Relaxed structures: RbHgSbSe3

In RbHgSbSe3, one Hg atom in 4 was replaced by Al, In or Au. All runs used one cell of 24 atoms, in which the atoms and the lattice relaxed.

RbHgSbSe3 (P21/c), relaxed in r2SCAN (our DFT code):
{"group": "P2_1/c", "cell": {"a": 7.882, "b": 11.429, "c": 9.009, "beta": 106.6}, "sites": [["Hg", "4e", 0.413, 0.7494, 0.4789], ["Rb", "4e", 0.0123, 0.2381, 0.3795], ["Sb", "4e", 0.4362, 0.5002, 0.7332], ["Se", "4e", 0.2287, 0.5544, 0.9021], ["Se", "4e", 0.2298, 0.5538, 0.461], ["Se", "4e", 0.3681, 0.2249, 0.217]]}

Al substituting for Hg in RbHgSbSe3 (P21/c), 1 in 4, relaxed in r2SCAN (our DFT code) (doubtful: the k-mesh, or the interpolation on it, may be too coarse):
24
Lattice="-7.8779 0.1493 -0.0511 2.5105 -0.0142 -8.4535 0.2091 -11.629 0.0417" pbc="T T T"
Hg -0.521 -2.873 -8.209
Se 0.605 -0.504 -8.118
Se 0.559 -5.204 -7.682
Rb 2.185 -8.787 -7.478
Se -2.859 -2.479 -6.663
Sb -2.089 -11.556 -6.362
Se -1.1 -8.374 -6.298
Sb -1.581 -5.765 -6.288
Rb -6.034 -2.852 -5.204
Se -4.299 -11.155 -4.986
Hg -3.706 -8.74 -4.46
Se -4.562 -6.35 -4.536
Hg -1.91 -2.901 -4.037
Se -0.651 -5.231 -3.891
Se -0.813 -0.535 -3.474
Rb 0.628 -8.691 -3.233
Se -4.031 -2.906 -2.326
Sb -3.488 -5.825 -2.181
Sb -2.988 -0.037 -2.029
Se -2.501 -8.685 -1.786
Rb -7.273 -2.437 -1.09
Se -5.6 -6.715 -0.749
Se -5.564 -10.681 -0.277
Al -4.309 -8.642 -0.197

Al substituting for Hg in RbHgSbSe3 (P21/c), 1 in 4, relaxed in PBEsol (our DFT code) (doubtful: the k-mesh, or the interpolation on it, may be too coarse):
24
Lattice="-7.7875 0.1146 -0.1157 2.4104 0.0014 -8.117 0.159 -11.4566 0.0487" pbc="T T T"
Hg -0.535 -2.846 -7.878
Se 0.453 -0.439 -7.742
Se 0.43 -5.219 -7.473
Rb 2.064 -8.66 -7.15
Se -2.889 -2.519 -6.441
Sb -1.828 -5.685 -6.085
Sb -2.218 0.046 -6.124
Se -1.204 -8.308 -5.998
Rb -6.016 -2.938 -5.068
Se -4.367 -11.021 -4.746
Se -4.527 -6.229 -4.5
Hg -3.626 -8.613 -4.346
Hg -1.911 -2.863 -3.896
Se -0.753 -5.2 -3.655
Se -0.857 -0.472 -3.48
Rb 0.692 -8.591 -3.07
Se -4.043 -2.843 -2.26
Sb -3.346 -5.711 -2.107
Sb -3.144 -0.001 -2.017
Se -2.469 -8.539 -1.762
Rb -7.227 -2.311 -1.119
Se -5.583 -6.561 -0.677
Se -5.542 -10.575 -0.434
Al -4.327 -8.531 -0.228

Al substituting for Hg in RbHgSbSe3 (P21/c), 1 in 4, relaxed in HSE06 (our DFT code) (doubtful: the k-mesh, or the interpolation on it, may be too coarse):
24
Lattice="-8.0541 0.2196 -0.1037 2.5113 0.0023 -8.5501 0.3161 -11.6982 0.0968" pbc="T T T"
Hg -0.568 -2.845 -8.324
Se 0.487 -0.465 -8.295
Se 0.455 -5.176 -7.793
Rb 2.229 -9.008 -7.54
Se -2.882 -2.398 -6.754
Sb -2.04 -11.551 -6.385
Se -1.098 -8.324 -6.377
Sb -1.653 -5.75 -6.397
Rb -5.997 -3.145 -5.294
Se -4.256 -11.231 -5.033
Se -4.567 -6.432 -4.525
Hg -3.797 -8.829 -4.434
Hg -1.954 -2.827 -4.095
Se -0.73 -5.165 -4.026
Se -0.955 -0.459 -3.502
Rb 0.557 -8.381 -3.258
Se -4.065 -2.95 -2.359
Sb -3.505 -5.86 -2.178
Sb -3.125 -0.035 -2.08
Se -2.525 -8.763 -1.789
Rb -7.299 -2.024 -1.154
Se -5.595 -6.752 -0.762
Se -5.544 -10.694 -0.159
Al -4.293 -8.654 -0.169

In substituting for Hg in RbHgSbSe3 (P21/c), 1 in 4, relaxed in r2SCAN (our DFT code) (doubtful: the k-mesh, or the interpolation on it, may be too coarse):
24
Lattice="-7.8383 0.0391 -0.0007 2.5528 -0.0155 -8.573 0.0544 -11.6244 -0.0042" pbc="T T T"
Hg -0.561 -2.923 -8.338
Se 0.661 -0.593 -8.254
Se 0.529 -5.247 -7.741
Rb 2.111 -8.711 -7.604
Se -2.878 -2.567 -6.725
Sb -2.334 -0.022 -6.487
Sb -1.586 -5.787 -6.31
Se -1.111 -8.401 -6.22
Rb -6.063 -2.873 -5.252
Se -4.433 -11.133 -5.094
Se -4.617 -6.385 -4.601
Hg -3.605 -8.752 -4.541
Hg -1.932 -2.941 -4.091
Se -0.662 -5.261 -3.934
Se -0.781 -0.615 -3.489
Rb 0.716 -8.825 -3.27
Se -4.048 -2.903 -2.361
Sb -3.581 -5.823 -2.262
Sb -2.926 -0.09 -2.049
Se -2.466 -8.717 -1.919
Rb -7.325 -2.861 -1.07
Se -5.732 -6.568 -0.828
Se -5.796 -10.888 -0.298
In -4.407 -8.7 -0.192

In substituting for Hg in RbHgSbSe3 (P21/c), 1 in 4, relaxed in PBEsol (our DFT code) (doubtful: the k-mesh, or the interpolation on it, may be too coarse):
24
Lattice="-7.7498 0.022 -0.0576 2.4616 -0.03 -8.2797 0.0296 -11.3795 -0.0309" pbc="T T T"
Hg -0.592 -2.882 -8.083
Se 0.517 -0.523 -7.94
Se 0.426 -5.233 -7.573
Rb 1.962 -8.619 -7.337
Se -2.826 -2.765 -6.496
Sb -2.2 -0.026 -6.263
Sb -1.831 -5.646 -6.17
Se -1.232 -8.457 -5.996
Rb -6.024 -2.917 -5.203
Se -4.431 -10.955 -4.934
Se -4.539 -6.162 -4.565
Hg -3.621 -8.559 -4.487
Hg -1.856 -2.827 -3.945
Se -0.728 -5.184 -3.775
Se -0.821 -0.472 -3.461
Rb 0.712 -8.462 -3.18
Se -4.073 -2.967 -2.349
Sb -3.39 -5.675 -2.206
Sb -3.061 -0.053 -2.054
Se -2.444 -8.645 -1.91
Rb -7.24 -2.703 -1.044
Se -5.657 -6.311 -0.768
Se -5.751 -10.716 -0.432
In -4.432 -8.511 -0.218

In substituting for Hg in RbHgSbSe3 (P21/c), 1 in 4, relaxed in HSE06 (VASP) (doubtful: the k-mesh, or the interpolation on it, may be too coarse):
24
Lattice="-8.0573 0.0942 -0.0659 2.553 -0.0094 -8.6437 0.1373 -11.6874 0.0288" pbc="T T T"
Hg -0.617 -2.939 -8.439
Se 0.501 -0.578 -8.418
Se 0.404 -5.268 -7.832
Rb 2.057 -9.113 -7.638
Se -2.919 -2.513 -6.801
Sb -2.397 0.024 -6.551
Sb -1.703 -5.782 -6.413
Se -1.198 -8.375 -6.295
Rb -6.073 -3.209 -5.349
Se -4.427 -11.22 -5.149
Hg -3.728 -8.829 -4.567
Se -4.636 -6.441 -4.591
Se -0.76 -5.22 -4.061
Hg -1.972 -2.882 -4.137
Se -0.958 -0.529 -3.538
Rb 0.615 -8.415 -3.283
Se -4.094 -2.973 -2.406
Sb -3.586 -5.866 -2.264
Sb -3.115 -0.096 -2.119
Se -2.549 -8.814 -1.937
Rb -7.37 -2.336 -1.147
Se -5.738 -6.564 -0.847
Se -5.817 -10.903 -0.221
In -4.462 -8.702 -0.196

Au substituting for Hg in RbHgSbSe3 (P21/c), 1 in 4, relaxed in r2SCAN (our DFT code):
24
Lattice="-8.0232 0.0306 -0.0607 2.5475 -0.0431 -8.5695 0.0435 -11.2943 -0.0442" pbc="T T T"
Hg -0.692 -2.834 -8.363
Se 0.714 -0.598 -8.238
Se 0.545 -5.097 -7.715
Rb 1.94 -8.486 -7.535
Sb -2.472 -11.267 -6.674
Se -2.939 -2.573 -6.735
Sb -1.577 -5.762 -6.361
Se -1.21 -8.306 -6.238
Se -4.572 -10.699 -5.279
Rb -6.201 -2.784 -5.316
Se -4.75 -6.238 -4.586
Hg -3.287 -8.48 -4.476
Hg -1.998 -2.825 -4.122
Se -0.697 -5.11 -3.968
Se -0.783 -0.573 -3.507
Rb 0.756 -8.539 -3.449
Se -4.194 -3.075 -2.403
Sb -3.759 -5.667 -2.268
Sb -2.787 -11.19 -2.019
Se -2.35 -8.656 -1.942
Rb -7.525 -2.845 -1.112
Se -5.829 -6.054 -0.708
Se -5.829 -10.862 -0.552
Au -5.644 -8.456 -0.572

Au substituting for Hg in RbHgSbSe3 (P21/c), 1 in 4, relaxed in PBEsol (our DFT code):
24
Lattice="-7.8321 0.0214 -0.0822 2.4618 -0.0006 -8.275 0.0297 -11.1367 0.0088" pbc="T T T"
Hg -0.687 -2.774 -8.079
Se 0.578 -0.488 -7.903
Se 0.453 -5.07 -7.529
Rb 1.961 -8.372 -7.189
Se -2.895 -2.565 -6.498
Sb -2.271 -11.103 -6.312
Sb -1.77 -5.669 -6.207
Se -1.219 -8.217 -6.067
Rb -6.099 -2.787 -5.172
Se -4.468 -10.628 -4.935
Se -4.586 -6.071 -4.528
Hg -3.259 -8.356 -4.305
Hg -1.905 -2.757 -3.961
Se -0.744 -5.082 -3.78
Se -0.802 -0.459 -3.45
Rb 0.697 -8.31 -3.258
Se -4.105 -2.979 -2.345
Sb -3.497 -5.571 -2.176
Sb -2.955 -11.011 -1.941
Se -2.398 -8.466 -1.768
Rb -7.362 -2.756 -1.089
Se -5.667 -5.949 -0.677
Se -5.675 -10.743 -0.491
Au -5.382 -8.344 -0.511

Au substituting for Hg in RbHgSbSe3 (P21/c), 1 in 4, relaxed in HSE06 (our DFT code):
24
Lattice="-8.1495 -0.0046 -0.0844 2.5628 -0.0568 -8.659 -0.0053 -11.3126 -0.0773" pbc="T T T"
Hg -0.745 -2.891 -8.481
Se 0.629 -0.656 -8.4
Se 0.439 -5.157 -7.817
Rb 1.831 -8.693 -7.692
Sb -2.548 -11.293 -6.785
Se -2.956 -2.573 -6.817
Sb -1.672 -5.79 -6.471
Se -1.309 -8.328 -6.311
Se -4.633 -10.745 -5.385
Rb -6.241 -3.033 -5.403
Hg -3.384 -8.53 -4.566
Se -4.823 -6.292 -4.589
Hg -2.047 -2.836 -4.183
Se -0.798 -5.13 -4.103
Rb 0.658 -8.427 -3.479
Se -0.879 -0.59 -3.547
Se -4.227 -3.124 -2.446
Sb -3.829 -5.711 -2.287
Sb -2.928 -11.25 -2.117
Se -2.474 -8.726 -2.03
Rb -7.555 -2.707 -1.139
Se -5.903 -6.037 -0.753
Au -5.768 -8.439 -0.586
Se -5.948 -10.844 -0.539
